Relaxed structures: GaAl5P3As3

Biaxial strain was applied to GaAl5P3As3 in the (0001) plane. Positive strain is tensile. Indices refer to the conventional cell of the ordered crystal (P3m1). The atoms and the rest of the lattice relaxed, so that the only stress is the imposed one.

GaAl5P3As3 (P3m1), relaxed in r2SCAN (our DFT code):
{"group": "P3m1", "cell": {"a": 3.941, "c": 19.312}, "sites": [["Al", "1a", 0, 0, 0.8386], ["Al", "1b", "1/3", "2/3", 0.0008], ["Al", "1b", "1/3", "2/3", 0.496], ["Al", "1c", "2/3", "1/3", 0.1632], ["Al", "1c", "2/3", "1/3", 0.6672], ["As", "1a", 0, 0, 0.2071], ["As", "1a", 0, 0, 0.7114], ["As", "1c", "2/3", "1/3", 0.5402], ["Ga", "1a", 0, 0, 0.3341], ["P", "1b", "1/3", "2/3", 0.3734], ["P", "1b", "1/3", "2/3", 0.8778], ["P", "1c", "2/3", "1/3", 0.0402]]}

GaAl5P3As3 (P3m1), relaxed in PBEsol (our DFT code):
{"group": "P3m1", "cell": {"a": 3.936, "c": 19.291}, "sites": [["Al", "1a", 0, 0, 0.8389], ["Al", "1b", "1/3", "2/3", 0.0009], ["Al", "1b", "1/3", "2/3", 0.4957], ["Al", "1c", "2/3", "1/3", 0.163], ["Al", "1c", "2/3", "1/3", 0.6672], ["As", "1a", 0, 0, 0.2072], ["As", "1a", 0, 0, 0.7117], ["As", "1c", "2/3", "1/3", 0.5401], ["Ga", "1a", 0, 0, 0.3341], ["P", "1b", "1/3", "2/3", 0.3731], ["P", "1b", "1/3", "2/3", 0.878], ["P", "1c", "2/3", "1/3", 0.0401]]}

GaAl5P3As3 (P3m1), relaxed in PBEsol+D3(BJ) (GPAW):
{"group": "P3m1", "cell": {"a": 3.913, "c": 19.169}, "sites": [["Al", "1a", 0, 0, 0.8391], ["Al", "1b", "1/3", "2/3", 0.0008], ["Al", "1b", "1/3", "2/3", 0.496], ["Al", "1c", "2/3", "1/3", 0.1625], ["Al", "1c", "2/3", "1/3", 0.6674], ["As", "1a", 0, 0, 0.2067], ["As", "1a", 0, 0, 0.7119], ["As", "1c", "2/3", "1/3", 0.5405], ["Ga", "1a", 0, 0, 0.334], ["P", "1b", "1/3", "2/3", 0.3736], ["P", "1b", "1/3", "2/3", 0.8778], ["P", "1c", "2/3", "1/3", 0.0397]]}

GaAl5P3As3 (P3m1), relaxed in LDA (CP2K):
{"group": "P3m1", "cell": {"a": 3.907, "c": 19.148}, "sites": [["Al", "1a", 0, 0, 0.8387], ["Al", "1b", "1/3", "2/3", 0.0009], ["Al", "1b", "1/3", "2/3", 0.4959], ["Al", "1c", "2/3", "1/3", 0.1632], ["Al", "1c", "2/3", "1/3", 0.6672], ["As", "1a", 0, 0, 0.2071], ["As", "1a", 0, 0, 0.7115], ["As", "1c", "2/3", "1/3", 0.5401], ["Ga", "1a", 0, 0, 0.3342], ["P", "1b", "1/3", "2/3", 0.3733], ["P", "1b", "1/3", "2/3", 0.8779], ["P", "1c", "2/3", "1/3", 0.0402]]}

GaAl5P3As3 (P3m1), -2% biaxial strain in the (0001) plane, relaxed in r2SCAN (our DFT code):
{"group": "P3m1", "cell": {"a": 3.863, "c": 19.505}, "sites": [["Al", "1a", 0, 0, 0.8379], ["Al", "1b", "1/3", "2/3", 0.0002], ["Al", "1b", "1/3", "2/3", 0.4951], ["Al", "1c", "2/3", "1/3", 0.1625], ["Al", "1c", "2/3", "1/3", 0.6664], ["As", "1a", 0, 0, 0.208], ["As", "1a", 0, 0, 0.7123], ["As", "1c", "2/3", "1/3", 0.5409], ["Ga", "1a", 0, 0, 0.3334], ["P", "1b", "1/3", "2/3", 0.3738], ["P", "1b", "1/3", "2/3", 0.8785], ["P", "1c", "2/3", "1/3", 0.041]]}

GaAl5P3As3 (P3m1), -2% biaxial strain in the (0001) plane, relaxed in PBEsol (our DFT code):
{"group": "P3m1", "cell": {"a": 3.858, "c": 19.503}, "sites": [["Al", "1a", 0, 0, 0.8381], ["Al", "1b", "1/3", "2/3", 0.0002], ["Al", "1b", "1/3", "2/3", 0.4947], ["Al", "1c", "2/3", "1/3", 0.1623], ["Al", "1c", "2/3", "1/3", 0.6663], ["As", "1a", 0, 0, 0.2083], ["As", "1a", 0, 0, 0.7126], ["As", "1c", "2/3", "1/3", 0.5409], ["Ga", "1a", 0, 0, 0.3334], ["P", "1b", "1/3", "2/3", 0.3735], ["P", "1b", "1/3", "2/3", 0.8787], ["P", "1c", "2/3", "1/3", 0.0409]]}

GaAl5P3As3 (P3m1), -2% biaxial strain in the (0001) plane, relaxed in PBEsol+D3(BJ) (GPAW):
{"group": "P3m1", "cell": {"a": 3.835, "c": 19.396}, "sites": [["Al", "1a", 0, 0, 0.8382], ["Al", "1b", "1/3", "2/3", 0.4951], ["Al", "1b", "1/3", "2/3", 0], ["Al", "1c", "2/3", "1/3", 0.1617], ["Al", "1c", "2/3", "1/3", 0.6665], ["As", "1a", 0, 0, 0.2077], ["As", "1a", 0, 0, 0.7129], ["As", "1c", "2/3", "1/3", 0.5414], ["Ga", "1a", 0, 0, 0.3331], ["P", "1b", "1/3", "2/3", 0.3742], ["P", "1b", "1/3", "2/3", 0.8787], ["P", "1c", "2/3", "1/3", 0.0405]]}

GaAl5P3As3 (P3m1), -2% biaxial strain in the (0001) plane, relaxed in LDA (CP2K):
{"group": "P3m1", "cell": {"a": 3.829, "c": 19.348}, "sites": [["Al", "1a", 0, 0, 0.838], ["Al", "1b", "1/3", "2/3", 0.0002], ["Al", "1b", "1/3", "2/3", 0.4949], ["Al", "1c", "2/3", "1/3", 0.1624], ["Al", "1c", "2/3", "1/3", 0.6664], ["As", "1a", 0, 0, 0.208], ["As", "1a", 0, 0, 0.7123], ["As", "1c", "2/3", "1/3", 0.5409], ["Ga", "1a", 0, 0, 0.3334], ["P", "1b", "1/3", "2/3", 0.3738], ["P", "1b", "1/3", "2/3", 0.8787], ["P", "1c", "2/3", "1/3", 0.0409]]}

GaAl5P3As3 (P3m1), -1% biaxial strain in the (0001) plane, relaxed in r2SCAN (our DFT code):
{"group": "P3m1", "cell": {"a": 3.902, "c": 19.407}, "sites": [["Al", "1a", 0, 0, 0.8382], ["Al", "1b", "1/3", "2/3", 0.0005], ["Al", "1b", "1/3", "2/3", 0.4956], ["Al", "1c", "2/3", "1/3", 0.1629], ["Al", "1c", "2/3", "1/3", 0.6668], ["As", "1a", 0, 0, 0.2076], ["As", "1a", 0, 0, 0.7118], ["As", "1c", "2/3", "1/3", 0.5406], ["Ga", "1a", 0, 0, 0.3337], ["P", "1b", "1/3", "2/3", 0.3736], ["P", "1b", "1/3", "2/3", 0.8782], ["P", "1c", "2/3", "1/3", 0.0406]]}

GaAl5P3As3 (P3m1), -1% biaxial strain in the (0001) plane, relaxed in PBEsol (our DFT code):
{"group": "P3m1", "cell": {"a": 3.897, "c": 19.395}, "sites": [["Al", "1a", 0, 0, 0.8385], ["Al", "1b", "1/3", "2/3", 0.0006], ["Al", "1b", "1/3", "2/3", 0.4952], ["Al", "1c", "2/3", "1/3", 0.1627], ["Al", "1c", "2/3", "1/3", 0.6668], ["As", "1a", 0, 0, 0.2077], ["As", "1a", 0, 0, 0.7121], ["As", "1c", "2/3", "1/3", 0.5405], ["Ga", "1a", 0, 0, 0.3338], ["P", "1b", "1/3", "2/3", 0.3733], ["P", "1b", "1/3", "2/3", 0.8783], ["P", "1c", "2/3", "1/3", 0.0405]]}

GaAl5P3As3 (P3m1), -1% biaxial strain in the (0001) plane, relaxed in PBEsol+D3(BJ) (GPAW):
{"group": "P3m1", "cell": {"a": 3.874, "c": 19.281}, "sites": [["Al", "1a", 0, 0, 0.8386], ["Al", "1b", "1/3", "2/3", 0.0004], ["Al", "1b", "1/3", "2/3", 0.4956], ["Al", "1c", "2/3", "1/3", 0.1621], ["Al", "1c", "2/3", "1/3", 0.667], ["As", "1a", 0, 0, 0.2072], ["As", "1a", 0, 0, 0.7124], ["As", "1c", "2/3", "1/3", 0.5409], ["Ga", "1a", 0, 0, 0.3335], ["P", "1b", "1/3", "2/3", 0.3739], ["P", "1b", "1/3", "2/3", 0.8783], ["P", "1c", "2/3", "1/3", 0.0401]]}

GaAl5P3As3 (P3m1), -1% biaxial strain in the (0001) plane, relaxed in LDA (CP2K):
{"group": "P3m1", "cell": {"a": 3.868, "c": 19.246}, "sites": [["Al", "1a", 0, 0, 0.8383], ["Al", "1b", "1/3", "2/3", 0.0005], ["Al", "1b", "1/3", "2/3", 0.4954], ["Al", "1c", "2/3", "1/3", 0.1628], ["Al", "1c", "2/3", "1/3", 0.6668], ["As", "1a", 0, 0, 0.2075], ["As", "1a", 0, 0, 0.7119], ["As", "1c", "2/3", "1/3", 0.5405], ["Ga", "1a", 0, 0, 0.3338], ["P", "1b", "1/3", "2/3", 0.3735], ["P", "1b", "1/3", "2/3", 0.8783], ["P", "1c", "2/3", "1/3", 0.0405]]}

GaAl5P3As3 (P3m1), +1% biaxial strain in the (0001) plane, relaxed in r2SCAN (our DFT code):
{"group": "P3m1", "cell": {"a": 3.981, "c": 19.221}, "sites": [["Al", "1a", 0, 0, 0.8389], ["Al", "1b", "1/3", "2/3", 0.0011], ["Al", "1b", "1/3", "2/3", 0.4964], ["Al", "1c", "2/3", "1/3", 0.1635], ["Al", "1c", "2/3", "1/3", 0.6676], ["As", "1a", 0, 0, 0.2066], ["As", "1a", 0, 0, 0.711], ["As", "1c", "2/3", "1/3", 0.5398], ["Ga", "1a", 0, 0, 0.3344], ["P", "1b", "1/3", "2/3", 0.3732], ["P", "1b", "1/3", "2/3", 0.8775], ["P", "1c", "2/3", "1/3", 0.0399]]}

GaAl5P3As3 (P3m1), +1% biaxial strain in the (0001) plane, relaxed in PBEsol (our DFT code):
{"group": "P3m1", "cell": {"a": 3.976, "c": 19.19}, "sites": [["Al", "1a", 0, 0, 0.8392], ["Al", "1b", "1/3", "2/3", 0.0013], ["Al", "1b", "1/3", "2/3", 0.4962], ["Al", "1c", "2/3", "1/3", 0.1633], ["Al", "1c", "2/3", "1/3", 0.6676], ["As", "1a", 0, 0, 0.2067], ["As", "1a", 0, 0, 0.7113], ["As", "1c", "2/3", "1/3", 0.5397], ["Ga", "1a", 0, 0, 0.3345], ["P", "1b", "1/3", "2/3", 0.3729], ["P", "1b", "1/3", "2/3", 0.8776], ["P", "1c", "2/3", "1/3", 0.0397]]}

GaAl5P3As3 (P3m1), +1% biaxial strain in the (0001) plane, relaxed in PBEsol+D3(BJ) (GPAW):
{"group": "P3m1", "cell": {"a": 3.952, "c": 19.06}, "sites": [["Al", "1a", 0, 0, 0.8395], ["Al", "1b", "1/3", "2/3", 0.0012], ["Al", "1b", "1/3", "2/3", 0.4965], ["Al", "1c", "2/3", "1/3", 0.1629], ["Al", "1c", "2/3", "1/3", 0.6679], ["As", "1a", 0, 0, 0.2062], ["As", "1a", 0, 0, 0.7115], ["As", "1c", "2/3", "1/3", 0.54], ["Ga", "1a", 0, 0, 0.3344], ["P", "1b", "1/3", "2/3", 0.3733], ["P", "1b", "1/3", "2/3", 0.8774], ["P", "1c", "2/3", "1/3", 0.0393]]}

GaAl5P3As3 (P3m1), +1% biaxial strain in the (0001) plane, relaxed in LDA (CP2K):
{"group": "P3m1", "cell": {"a": 3.946, "c": 19.053}, "sites": [["Al", "1a", 0, 0, 0.839], ["Al", "1b", "1/3", "2/3", 0.0012], ["Al", "1b", "1/3", "2/3", 0.4963], ["Al", "1c", "2/3", "1/3", 0.1635], ["Al", "1c", "2/3", "1/3", 0.6676], ["As", "1a", 0, 0, 0.2066], ["As", "1a", 0, 0, 0.7111], ["As", "1c", "2/3", "1/3", 0.5397], ["Ga", "1a", 0, 0, 0.3345], ["P", "1b", "1/3", "2/3", 0.3731], ["P", "1b", "1/3", "2/3", 0.8776], ["P", "1c", "2/3", "1/3", 0.0398]]}

GaAl5P3As3 (P3m1), +2% biaxial strain in the (0001) plane, relaxed in r2SCAN (our DFT code):
{"group": "P3m1", "cell": {"a": 4.02, "c": 19.133}, "sites": [["Al", "1a", 0, 0, 0.8392], ["Al", "1b", "1/3", "2/3", 0.0014], ["Al", "1b", "1/3", "2/3", 0.4969], ["Al", "1c", "2/3", "1/3", 0.1638], ["Al", "1c", "2/3", "1/3", 0.6679], ["As", "1a", 0, 0, 0.2062], ["As", "1a", 0, 0, 0.7107], ["As", "1c", "2/3", "1/3", 0.5395], ["Ga", "1a", 0, 0, 0.3346], ["P", "1b", "1/3", "2/3", 0.373], ["P", "1b", "1/3", "2/3", 0.8772], ["P", "1c", "2/3", "1/3", 0.0396]]}

GaAl5P3As3 (P3m1), +2% biaxial strain in the (0001) plane, relaxed in PBEsol (our DFT code):
{"group": "P3m1", "cell": {"a": 4.015, "c": 19.092}, "sites": [["Al", "1a", 0, 0, 0.8396], ["Al", "1b", "1/3", "2/3", 0.0016], ["Al", "1b", "1/3", "2/3", 0.4966], ["Al", "1c", "2/3", "1/3", 0.1637], ["Al", "1c", "2/3", "1/3", 0.668], ["As", "1a", 0, 0, 0.2063], ["As", "1a", 0, 0, 0.7109], ["As", "1c", "2/3", "1/3", 0.5394], ["Ga", "1a", 0, 0, 0.3348], ["P", "1b", "1/3", "2/3", 0.3727], ["P", "1b", "1/3", "2/3", 0.8772], ["P", "1c", "2/3", "1/3", 0.0393]]}

GaAl5P3As3 (P3m1), +2% biaxial strain in the (0001) plane, relaxed in PBEsol+D3(BJ) (GPAW):
{"group": "P3m1", "cell": {"a": 3.991, "c": 18.955}, "sites": [["Al", "1a", 0, 0, 0.8398], ["Al", "1b", "1/3", "2/3", 0.0015], ["Al", "1b", "1/3", "2/3", 0.497], ["Al", "1c", "2/3", "1/3", 0.1633], ["Al", "1c", "2/3", "1/3", 0.6683], ["As", "1a", 0, 0, 0.2057], ["As", "1a", 0, 0, 0.711], ["As", "1c", "2/3", "1/3", 0.5396], ["Ga", "1a", 0, 0, 0.3347], ["P", "1b", "1/3", "2/3", 0.373], ["P", "1b", "1/3", "2/3", 0.8771], ["P", "1c", "2/3", "1/3", 0.0389]]}

GaAl5P3As3 (P3m1), +2% biaxial strain in the (0001) plane, relaxed in LDA (CP2K):
{"group": "P3m1", "cell": {"a": 3.985, "c": 18.962}, "sites": [["Al", "1a", 0, 0, 0.8393], ["Al", "1b", "1/3", "2/3", 0.0015], ["Al", "1b", "1/3", "2/3", 0.4967], ["Al", "1c", "2/3", "1/3", 0.1638], ["Al", "1c", "2/3", "1/3", 0.6679], ["As", "1a", 0, 0, 0.2062], ["As", "1a", 0, 0, 0.7107], ["As", "1c", "2/3", "1/3", 0.5394], ["Ga", "1a", 0, 0, 0.3348], ["P", "1b", "1/3", "2/3", 0.3729], ["P", "1b", "1/3", "2/3", 0.8772], ["P", "1c", "2/3", "1/3", 0.0395]]}

GaAl5P3As3 (P3m1), +2% biaxial strain in the (0001) plane, other dimensions held, relaxed in r2SCAN (our DFT code):
{"group": "P3m1", "cell": {"a": 4.02, "c": 19.312}, "sites": [["Al", "1a", 0, 0, 0.8389], ["Al", "1b", "1/3", "2/3", 0.0012], ["Al", "1b", "1/3", "2/3", 0.4966], ["Al", "1c", "2/3", "1/3", 0.1636], ["Al", "1c", "2/3", "1/3", 0.6677], ["As", "1a", 0, 0, 0.2064], ["As", "1a", 0, 0, 0.7109], ["As", "1c", "2/3", "1/3", 0.5397], ["Ga", "1a", 0, 0, 0.3344], ["P", "1b", "1/3", "2/3", 0.3732], ["P", "1b", "1/3", "2/3", 0.8775], ["P", "1c", "2/3", "1/3", 0.0399]]}

GaAl5P3As3 (P3m1), +2% biaxial strain in the (0001) plane, other dimensions held, relaxed in PBEsol (our DFT code):
{"group": "P3m1", "cell": {"a": 4.015, "c": 19.291}, "sites": [["Al", "1a", 0, 0, 0.8393], ["Al", "1b", "1/3", "2/3", 0.0013], ["Al", "1b", "1/3", "2/3", 0.4963], ["Al", "1c", "2/3", "1/3", 0.1634], ["Al", "1c", "2/3", "1/3", 0.6677], ["As", "1a", 0, 0, 0.2065], ["As", "1a", 0, 0, 0.7111], ["As", "1c", "2/3", "1/3", 0.5396], ["Ga", "1a", 0, 0, 0.3345], ["P", "1b", "1/3", "2/3", 0.3729], ["P", "1b", "1/3", "2/3", 0.8776], ["P", "1c", "2/3", "1/3", 0.0397]]}

GaAl5P3As3 (P3m1), +2% biaxial strain in the (0001) plane, other dimensions held, relaxed in PBEsol+D3(BJ) (GPAW):
{"group": "P3m1", "cell": {"a": 3.991, "c": 19.169}, "sites": [["Al", "1a", 0, 0, 0.8395], ["Al", "1b", "1/3", "2/3", 0.0012], ["Al", "1b", "1/3", "2/3", 0.4966], ["Al", "1c", "2/3", "1/3", 0.163], ["Al", "1c", "2/3", "1/3", 0.668], ["As", "1a", 0, 0, 0.2061], ["As", "1a", 0, 0, 0.7113], ["As", "1c", "2/3", "1/3", 0.5399], ["Ga", "1a", 0, 0, 0.3344], ["P", "1b", "1/3", "2/3", 0.3733], ["P", "1b", "1/3", "2/3", 0.8774], ["P", "1c", "2/3", "1/3", 0.0393]]}

GaAl5P3As3 (P3m1), +2% biaxial strain in the (0001) plane, other dimensions held, relaxed in LDA (CP2K):
{"group": "P3m1", "cell": {"a": 3.985, "c": 19.148}, "sites": [["Al", "1a", 0, 0, 0.8391], ["Al", "1b", "1/3", "2/3", 0.0012], ["Al", "1b", "1/3", "2/3", 0.4965], ["Al", "1c", "2/3", "1/3", 0.1636], ["Al", "1c", "2/3", "1/3", 0.6677], ["As", "1a", 0, 0, 0.2064], ["As", "1a", 0, 0, 0.7109], ["As", "1c", "2/3", "1/3", 0.5396], ["Ga", "1a", 0, 0, 0.3345], ["P", "1b", "1/3", "2/3", 0.3732], ["P", "1b", "1/3", "2/3", 0.8775], ["P", "1c", "2/3", "1/3", 0.0398]]}
